Hf3WN6 (Cmc21)

This crystal was modelled from Zr3WN6 (Cmc21) by replacing Zr by Hf.

Method
We optimised the atoms and lattice with plane-wave r2SCAN in VASP, keeping the symmetry. We then ran the hybrid HSE06 (VASP) on the result. For comparison we relaxed it with PBEsol (Quantum ESPRESSO) and the machine-learned potential PET-OMAD-S.

Computing times, on virtual CPUs of a shared Intel Xeon server
Method | k-points | One run
r2SCAN (VASP) | 3×3×4 | not given
r2SCAN (GPAW) | 3×3×4 | 30 min on 8 CPUs
PBEsol (Quantum ESPRESSO) | 3×3×4 | not given
GLLB-SC (GPAW) | 3×3×4 | 6.1 min on 2 CPUs
r2SCAN0 (VASP) | 2×2×2 | not given
HSE06 (VASP) | 2×2×2 | not given
PET-OMAD-S | n/a | under 1 s on 1 CPU
One run is the wall time to compute the 20-atom cell from scratch, at fixed geometry with those k-points, plus any analysis of its bands, orbitals and charges, which differs between methods.

Spin-orbit coupling is left out of the properties listed below, though the crystal holds W.

Structure
Orthorhombic, Cmc21 (No. 36), with a = 8.508 Å, b = 10.806 Å, c = 5.274 Å
N 4a (0, 0.7130, 0.276), 4a (0, 0.4580, 0.279), 8b (0.162, 0.0212, 0.721), 8b (0.165, 0.2279, 0.242)
Hf 4a (0, 0.0940, 0.998), 8b (0.305, 0.0951, 0.443)
W 4a (0, 0.2976, 0.418)

Hf has 7 N at 2.07 to 2.50 Å; W has 4 N at 1.84 to 1.90 Å.

Stability
At 0 K, PET-OMAD-S finds no imaginary vibration in a supercell of 40 atoms.

Properties
Property | r2SCAN | HSE06 | PBEsol | PET-OMAD-S
Band gap (eV) | 2.03 | 2.66 | 1.57 | n/a
Formation energy (eV/atom) | −1.511 | n/a | −1.394 | −1.367
Volume per atom (Å³) | 12.12 | n/a | 11.94 | 11.94
Bulk modulus (GPa) | n/a | n/a | n/a | 194
Harmonic-mean electron mass (m_e) | 0.846 | n/a | 0.781 | n/a

In r2SCAN the gap is indirect; the valence edge is mainly N p; the conduction edge is mainly Hf d and W d. r2SCAN0 typically makes a semiconductor's gap 0.7 eV too wide. The hybrid r2SCAN0 in the program VASP disagrees on the band gap, giving 3.67 eV.